Relaxed structures from a DFT study of interstitial Cu in As2Se3 (C2/m)

They can include metastable forms and reference structures, such as a clean host or a free molecule. Learned potentials proposed many of the starting structures, and made any amorphous part.

A periodic cell (As20CuSe30, net moment 1 μB), relaxed in HSE06:
51
Lattice="-0.8078 0 9.4708 6.8407 -9.333 0.0162 6.8407 9.333 0.0162" pbc="T T T"
Se 4.909 -1.928 0.314
Se 4.984 1.787 0.262
Se 4.994 5.57 0.307
Se 4.913 -5.596 0.358
Se 11.759 0.025 0.378
As 9.53 -3.79 1.209
As 2.678 1.838 1.205
As 9.439 0.006 1.263
As 2.634 -1.874 1.356
As 9.533 3.711 1.355
Se 7.078 -7.443 2.788
Se 7.04 -3.805 2.76
Se 7.022 -0.047 2.755
Se 7.069 7.441 2.845
Se 7.046 3.705 2.891
Se 3.45 -3.77 3.141
Se 10.216 -1.875 3.067
Se 3.425 -0.029 3.146
Se 3.431 3.722 3.126
Se 10.233 1.805 3.157
As 8.019 -1.913 4.016
As 8.071 -5.609 4.103
As 1.23 0.004 4.073
As 8.058 1.794 4.124
As 8.131 5.596 4.184
Cu 5.349 4.176 4.588
As 4.707 6.373 5.236
As 4.83 -5.636 5.472
As 4.84 -1.988 5.478
As 4.972 1.623 5.536
As 11.84 0.051 5.63
Se 9.403 3.663 6.25
Se 9.54 -3.657 6.314
Se 2.571 -1.927 6.253
Se 9.545 -0.008 6.32
Se 2.679 1.815 6.266
Se 5.763 -3.816 6.826
Se 5.91 3.391 6.802
Se 5.829 -7.346 6.922
Se 5.789 -0.269 6.921
Se 5.909 7.599 6.993
As 3.459 3.684 8.024
As 3.22 -3.746 8.192
As 10.178 -1.877 8.225
As 3.308 -0.055 8.184
As 10.124 1.825 8.2
Se 7.93 -5.651 9.062
Se 7.865 -1.909 9.098
Se 0.986 -0.027 9.165
Se 7.829 1.834 9.15
Se 7.806 5.578 9.199

A periodic cell (As20CuSe30, charge -1), relaxed in HSE06:
51
Lattice="-0.8078 0 9.4708 6.8407 -9.333 0.0162 6.8407 9.333 0.0162" pbc="T T T"
Se 11.926 0.047 0.339
Se 5.086 5.625 0.306
Se 5.051 -5.566 0.407
Se 5.017 -1.822 0.453
Se 5.003 1.939 0.494
As 9.611 -3.672 1.307
As 2.69 -1.814 1.277
As 9.673 0.062 1.329
As 9.463 3.811 1.419
As 2.621 1.904 1.498
Se 6.89 7.486 2.358
Se 7.049 3.579 2.549
Se 7.132 -3.482 2.608
Se 6.991 -7.157 2.745
Se 7.135 0.032 2.691
Se 3.284 -3.666 3.194
Se 3.308 -0.131 3.227
Se 10.337 -1.798 3.285
Se 10.271 1.949 3.278
Se 3.374 3.761 3.256
As 7.916 -5.378 3.998
As 7.97 1.934 3.998
As 7.867 5.964 3.953
As 8.059 -1.757 4.056
As 1.26 -0.888 4.272
Cu 0.693 1.346 4.93
As 11.579 0.018 5.335
As 4.882 -5.496 5.438
As 4.838 1.872 5.41
As 4.795 5.595 5.403
As 4.95 -1.814 5.565
Se 9.466 -3.704 6.376
Se 9.442 0.048 6.375
Se 2.634 1.848 6.373
Se 9.536 3.807 6.387
Se 2.77 -1.796 6.522
Se 5.865 -7.421 6.642
Se 5.801 7.5 6.644
Se 5.818 3.712 6.702
Se 5.91 -3.704 6.831
Se 5.907 0.11 6.772
As 10.24 -1.818 8.138
As 10.213 1.969 8.245
As 3.434 -3.755 8.322
As 3.395 0.06 8.305
As 3.4 3.742 8.323
Se 7.938 5.571 9.143
Se 7.985 -1.812 9.208
Se 1.085 0.049 9.151
Se 7.978 1.871 9.175
Se 7.94 -5.532 9.275

A periodic cell (As20CuSe30, charge +3), relaxed in DD-RSH-CAM:
51
Lattice="-0.8078 0 9.4708 6.8407 -9.333 0.0162 6.8407 9.333 0.0162" pbc="T T T"
Cu 6.838 -3.733 0.028
Se 5.02 -5.577 0.233
Se 5.026 -1.891 0.235
Se 11.846 0.059 0.324
Se 5.002 1.826 0.319
Se 5.038 5.61 0.356
As 2.681 -1.909 1.297
As 9.523 3.764 1.314
As 9.548 0.066 1.395
As 2.704 1.796 1.375
As 9.6 -3.735 1.464
Se 7.096 7.465 2.644
Se 7.083 -7.492 2.67
Se 7.052 -3.736 2.745
Se 7.091 0.015 2.676
Se 7.096 3.731 2.653
Se 3.404 -3.732 3.152
Se 3.399 0.008 3.177
Se 10.243 1.855 3.203
Se 10.247 -1.861 3.296
Se 3.405 3.708 3.269
As 1.156 -0.02 4.031
As 7.993 -5.647 4.079
As 7.996 -1.829 4.089
As 7.999 1.884 4.054
As 8.009 5.6 4.05
As 4.864 -5.643 5.456
As 4.869 -1.814 5.463
As 11.724 -0.021 5.517
As 4.884 1.89 5.508
As 4.885 5.599 5.514
Se 2.616 -1.837 6.245
Se 9.452 3.723 6.25
Se 9.473 0.002 6.348
Se 2.635 1.868 6.343
Se 9.477 -3.735 6.386
Se 5.807 -3.73 6.79
Se 5.777 -7.483 6.874
Se 5.783 0.025 6.882
Se 5.785 3.733 6.919
Se 5.786 7.469 6.909
As 3.26 -3.732 8.087
As 3.313 0.073 8.152
As 10.151 1.797 8.163
As 3.336 3.779 8.238
As 10.176 -1.903 8.252
Se 1.017 0.038 9.209
Se 7.856 1.811 9.236
Se 7.822 5.59 9.199
Se 7.834 -5.581 9.296
Se 7.841 -1.887 9.297

A periodic cell (As20CuSe30, charge +2, net moment 1 μB), relaxed in DD-RSH-CAM:
51
Lattice="-0.8078 0 9.4708 6.8407 -9.333 0.0162 6.8407 9.333 0.0162" pbc="T T T"
Cu 6.839 -3.733 0.028
Se 5.001 -5.587 0.274
Se 5.004 -1.879 0.276
Se 11.846 0.037 0.329
Se 5.003 1.835 0.317
Se 5.044 5.603 0.344
As 2.676 -1.897 1.323
As 9.516 3.761 1.339
As 9.622 -3.734 1.427
As 9.549 0.061 1.382
As 2.707 1.804 1.365
Se 7.086 -7.487 2.699
Se 7.063 -3.734 2.733
Se 7.09 0.017 2.701
Se 7.088 3.737 2.712
Se 7.088 7.461 2.709
Se 3.419 -3.733 3.179
Se 3.414 -0.003 3.193
Se 10.256 1.869 3.214
Se 10.267 -1.859 3.276
Se 3.423 3.718 3.258
As 8.016 -5.631 4.076
As 8.02 -1.839 4.079
As 1.175 -0.013 4.059
As 8.017 1.878 4.078
As 8.035 5.599 4.093
As 4.842 -5.631 5.463
As 4.846 -1.833 5.466
As 11.697 -0.014 5.487
As 4.858 1.881 5.475
As 4.847 5.6 5.462
Se 2.599 -1.848 6.264
Se 9.455 -0.008 6.344
Se 2.616 1.875 6.333
Se 9.436 3.722 6.278
Se 9.458 -3.734 6.365
Se 5.775 -7.484 6.845
Se 5.799 -3.733 6.805
Se 5.78 0.02 6.849
Se 5.787 3.738 6.844
Se 5.787 7.462 6.841
As 3.242 -3.733 8.122
As 10.188 -1.897 8.225
As 3.315 0.063 8.165
As 10.154 1.804 8.18
As 3.346 3.765 8.21
Se 1.019 0.028 9.213
Se 7.858 1.831 9.234
Se 7.82 5.596 9.208
Se 7.862 -5.591 9.263
Se 7.865 -1.877 9.264

A periodic cell (As20CuSe30, charge +1), relaxed in DD-RSH-CAM:
51
Lattice="-0.8078 0 9.4708 6.8407 -9.333 0.0162 6.8407 9.333 0.0162" pbc="T T T"
Se 5.011 -5.582 0.243
Se 5.003 -1.876 0.238
Se 4.924 1.828 0.242
Se 11.775 0.035 0.263
Se 5.113 5.588 0.362
Cu 7.902 -3.731 0.548
As 9.432 0.051 1.167
As 2.582 1.811 1.155
As 2.697 -1.872 1.335
As 9.542 3.742 1.346
As 10.032 -3.737 1.72
Se 7.049 -0.043 2.734
Se 7.121 3.744 2.716
Se 7.119 7.451 2.725
Se 7.049 -7.426 2.752
Se 6.973 -3.733 2.836
Se 3.473 -3.738 3.221
Se 10.332 -1.84 3.236
Se 3.42 0.037 3.186
Se 10.258 1.82 3.212
Se 3.49 3.703 3.225
As 8.026 -5.617 4.109
As 8.021 -1.851 4.094
As 1.205 -0.004 4.052
As 8.036 1.865 4.058
As 8.084 5.597 4.121
As 4.741 -5.601 5.355
As 4.738 -1.87 5.357
As 11.762 -0.006 5.443
As 4.911 1.869 5.428
As 4.856 5.599 5.446
Se 2.517 -1.871 6.242
Se 2.652 1.919 6.22
Se 9.424 -3.731 6.291
Se 9.504 -0.052 6.25
Se 9.363 3.727 6.265
Se 5.712 -3.734 6.707
Se 5.754 -7.437 6.771
Se 5.739 -0.031 6.78
Se 5.822 3.747 6.782
Se 5.827 7.447 6.783
As 3.282 -3.739 8.12
As 10.082 -1.814 8.099
As 3.24 3.684 8.091
As 3.348 -0.041 8.152
As 10.2 1.904 8.171
Se 7.753 -5.819 8.941
Se 7.754 -1.646 8.937
Se 0.984 -0.073 9.198
Se 7.839 1.933 9.206
Se 7.849 5.593 9.232

A periodic cell (As20CuSe30, net moment 1 μB), relaxed in DD-RSH-CAM:
51
Lattice="-0.8078 0 9.4708 6.8407 -9.333 0.0162 6.8407 9.333 0.0162" pbc="T T T"
Se 4.937 -5.596 0.346
Se 4.916 -1.927 0.31
Se 4.97 1.794 0.266
Se 4.996 5.562 0.302
Se 11.77 0.021 0.377
As 9.514 -3.798 1.203
As 2.656 1.843 1.215
As 9.436 0.004 1.266
As 2.628 -1.876 1.354
As 9.549 3.709 1.362
Se 7.073 -7.451 2.78
Se 7.042 -3.801 2.754
Se 7.038 -0.045 2.752
Se 7.082 7.437 2.841
Se 7.074 3.694 2.855
Se 10.221 -1.889 3.059
Se 3.424 -0.022 3.148
Se 3.418 3.714 3.104
Se 3.465 -3.765 3.155
Se 10.253 1.798 3.165
As 8.021 -1.915 4.022
As 8.061 -5.613 4.101
As 1.23 0.004 4.085
As 8.07 1.8 4.133
As 8.14 5.59 4.192
Cu 5.366 4.178 4.576
As 4.723 6.408 5.225
As 4.829 -5.634 5.455
As 4.832 -1.984 5.455
As 4.98 1.624 5.542
As 11.841 0.038 5.63
Se 2.56 -1.928 6.242
Se 9.398 3.666 6.25
Se 9.556 -3.657 6.292
Se 9.539 -0.01 6.317
Se 2.675 1.817 6.262
Se 5.744 -3.81 6.818
Se 5.908 3.4 6.832
Se 5.819 -7.338 6.923
Se 5.782 -0.268 6.923
Se 5.91 7.606 7.028
As 3.466 3.683 8.03
As 3.223 -3.753 8.2
As 10.176 -1.875 8.231
As 3.294 -0.056 8.192
As 10.131 1.828 8.205
Se 7.904 -5.651 9.068
Se 7.849 -1.906 9.098
Se 0.966 -0.036 9.17
Se 7.824 1.843 9.17
Se 7.799 5.567 9.21

A periodic cell (As20CuSe30, charge -1), relaxed in DD-RSH-CAM:
51
Lattice="-0.8078 0 9.4708 6.8407 -9.333 0.0162 6.8407 9.333 0.0162" pbc="T T T"
Se 11.93 0.049 0.33
Se 5.099 5.638 0.304
Se 5.053 -5.569 0.399
Se 5.028 -1.826 0.459
Se 5.022 1.937 0.491
As 9.618 -3.674 1.31
As 2.687 -1.82 1.281
As 9.665 0.06 1.332
As 9.464 3.805 1.41
As 2.616 1.901 1.489
Se 6.891 7.471 2.351
Se 7.042 3.571 2.54
Se 7.137 -3.48 2.606
Se 6.99 -7.147 2.705
Se 7.141 0.03 2.697
Se 3.293 -3.672 3.196
Se 3.301 -0.13 3.247
Se 10.353 -1.797 3.296
Se 10.281 1.954 3.282
Se 3.384 3.762 3.26
As 7.863 5.936 3.949
As 7.915 -5.378 3.988
As 7.974 1.939 4.007
As 8.069 -1.757 4.074
As 1.256 -0.917 4.29
Cu 0.68 1.351 4.93
As 11.565 0.025 5.331
As 4.87 -5.501 5.434
As 4.848 1.877 5.412
As 4.792 5.601 5.391
As 4.954 -1.81 5.556
Se 9.457 -3.712 6.372
Se 9.421 0.05 6.367
Se 2.648 1.855 6.391
Se 9.514 3.817 6.383
Se 2.766 -1.791 6.519
Se 5.836 -7.411 6.671
Se 5.825 3.725 6.707
Se 5.789 7.507 6.653
Se 5.903 -3.706 6.836
Se 5.911 0.11 6.785
As 10.248 -1.821 8.14
As 10.201 1.965 8.232
As 3.441 -3.749 8.312
As 3.415 0.065 8.309
As 3.416 3.74 8.306
Se 7.933 5.58 9.142
Se 7.978 -1.813 9.215
Se 1.085 0.052 9.152
Se 7.959 1.868 9.183
Se 7.947 -5.532 9.267
